Relaxed structures: LaCoNi

In LaCoNi, one Co atom in 8 was replaced by Zn or Au. All runs used one cell of 24 atoms, in which the atoms and the lattice relaxed.

LaCoNi (P-6m2), relaxed in r2SCAN:
{"group": "P-6m2", "cell": {"a": 3.974, "c": 4.1}, "sites": [["Co", "1d", "1/3", "2/3", 0.5], ["La", "1a", 0, 0, 0], ["Ni", "1f", "2/3", "1/3", 0.5]]}

LaCoNi (P-6m2), relaxed in HSE12s:
{"group": "P-6m2", "cell": {"a": 4.005, "c": 3.956}, "sites": [["Co", "1d", "1/3", "2/3", 0.5], ["La", "1a", 0, 0, 0], ["Ni", "1f", "2/3", "1/3", 0.5]]}

LaCoNi (P-6m2), relaxed in HSE06:
{"group": "P-6m2", "cell": {"a": 3.997, "c": 3.994}, "sites": [["Co", "1d", "1/3", "2/3", 0.5], ["La", "1a", 0, 0, 0], ["Ni", "1f", "2/3", "1/3", 0.5]]}

Zn substituting for Co in LaCoNi (P-6m2), 1 in 8, spin-polarized, relaxed in r2SCAN:
{"group": "P-6m2", "cell": {"a": 8.078, "c": 8.395}, "sites": [["Co", "1b", 0, 0, 0.5], ["Co", "3j", 0.0053, 0.5026, 0], ["Co", "3k", 0.011, 0.5055, 0.5], ["La", "2h", "1/3", "2/3", 0.2511], ["La", "6n", 0.3426, 0.1713, 0.2509], ["Ni", "1e", "2/3", "1/3", 0], ["Ni", "1f", "2/3", "1/3", 0.5], ["Ni", "3j", 0.1721, 0.3442, 0], ["Ni", "3k", 0.1631, 0.3262, 0.5], ["Zn", "1a", 0, 0, 0]]}

Zn substituting for Co in LaCoNi (P-6m2), 1 in 8, spin-polarized, relaxed in PBEsol:
{"group": "P-6m2", "cell": {"a": 7.949, "c": 8.074}, "sites": [["Co", "1b", 0, 0, 0.5], ["Co", "3j", 0.5007, 0.0015, 0], ["Co", "3k", 0.0007, 0.5003, 0.5], ["La", "2h", "1/3", "2/3", 0.254], ["La", "6n", 0.3415, 0.1707, 0.2548], ["Ni", "1e", "2/3", "1/3", 0], ["Ni", "1f", "2/3", "1/3", 0.5], ["Ni", "3j", 0.1713, 0.3426, 0], ["Ni", "3k", 0.1662, 0.3324, 0.5], ["Zn", "1a", 0, 0, 0]]}

Zn substituting for Co in LaCoNi (P-6m2), 1 in 8, spin-polarized, relaxed in HSE06:
{"group": "P-6m2", "cell": {"a": 8.363, "c": 8.15}, "sites": [["Co", "1b", 0, 0, 0.5], ["Co", "3j", 0.0045, 0.5022, 0], ["Co", "3k", 0.0165, 0.5082, 0.5], ["La", "2h", "1/3", "2/3", 0.253], ["La", "6n", 0.3408, 0.1704, 0.2488], ["Ni", "1e", "2/3", "1/3", 0], ["Ni", "1f", "2/3", "1/3", 0.5], ["Ni", "3j", 0.1694, 0.3388, 0], ["Ni", "3k", 0.1625, 0.325, 0.5], ["Zn", "1a", 0, 0, 0]]}

Au substituting for Co in LaCoNi (P-6m2), 1 in 8, relaxed in r2SCAN:
{"group": "P-6m2", "cell": {"a": 8.017, "c": 8.27}, "sites": [["Au", "1a", 0, 0, 0], ["Co", "1b", 0, 0, 0.5], ["Co", "3j", 0.5025, 0.005, 0], ["Co", "3k", 0.0008, 0.5004, 0.5], ["La", "2h", "1/3", "2/3", 0.2549], ["La", "6n", 0.3408, 0.1704, 0.2561], ["Ni", "1e", "2/3", "1/3", 0], ["Ni", "1f", "2/3", "1/3", 0.5], ["Ni", "3j", 0.178, 0.356, 0], ["Ni", "3k", 0.1662, 0.3324, 0.5]]}

Au substituting for Co in LaCoNi (P-6m2), 1 in 8, relaxed in PBEsol:
{"group": "P-6m2", "cell": {"a": 7.97, "c": 8.101}, "sites": [["Au", "1a", 0, 0, 0], ["Co", "1b", 0, 0, 0.5], ["Co", "3j", 0.5027, 0.0054, 0], ["Co", "3k", 0.0008, 0.5004, 0.5], ["La", "2h", "1/3", "2/3", 0.2548], ["La", "6n", 0.341, 0.1705, 0.2555], ["Ni", "1e", "2/3", "1/3", 0], ["Ni", "1f", "2/3", "1/3", 0.5], ["Ni", "3j", 0.1776, 0.3552, 0], ["Ni", "3k", 0.1661, 0.3323, 0.5]]}

Au substituting for Co in LaCoNi (P-6m2), 1 in 8, relaxed in HSE12s:
{"group": "P-6m2", "cell": {"a": 8.142, "c": 8.06}, "sites": [["Au", "1a", 0, 0, 0], ["Co", "1b", 0, 0, 0.5], ["Co", "3j", 0.5041, 0.0082, 0], ["Co", "3k", 0.0015, 0.5008, 0.5], ["La", "2h", "1/3", "2/3", 0.2609], ["La", "6n", 0.3377, 0.1689, 0.2572], ["Ni", "1e", "2/3", "1/3", 0], ["Ni", "1f", "2/3", "1/3", 0.5], ["Ni", "3j", 0.1813, 0.3626, 0], ["Ni", "3k", 0.166, 0.3319, 0.5]]}

Au substituting for Co in LaCoNi (P-6m2), 1 in 8, relaxed in HSE06:
{"group": "P-6m2", "cell": {"a": 8.052, "c": 8.118}, "sites": [["Au", "1a", 0, 0, 0], ["Co", "1b", 0, 0, 0.5], ["Co", "3j", 0.5032, 0.0064, 0], ["Co", "3k", 0.001, 0.5005, 0.5], ["La", "2h", "1/3", "2/3", 0.2554], ["La", "6n", 0.3412, 0.1706, 0.2565], ["Ni", "1e", "2/3", "1/3", 0], ["Ni", "1f", "2/3", "1/3", 0.5], ["Ni", "3j", 0.178, 0.356, 0], ["Ni", "3k", 0.1664, 0.3327, 0.5]]}
